Relaxed structures: K4P3Br3

In K4P3Br3, every Br atom was replaced by Cl or I. Each began in the structure of K4P3Br3, and the atoms and the lattice relaxed within its symmetry.

K4P3I3 (Cm), held on the lattice of K4P3Br3, relaxed in PBE (VASP):
{"group": "Cm", "cell": {"a": 11.634, "b": 8.171, "c": 9.433, "beta": 108.81}, "sites": [["I", "2a", 0.2411, 0, 0.2275], ["I", "4b", 0.0885, 0.2571, 0.5605], ["K", "2a", 0.0438, 0.5, 0.2547], ["K", "2a", 0.116, 0, 0.852], ["K", "2a", 0.354, 0, 0.6101], ["K", "2a", 0.4524, 0.5, 0.288], ["P", "2a", 0.3625, 0.5, 0.9268], ["P", "4b", 0.3766, 0.2617, 0.9478]]}
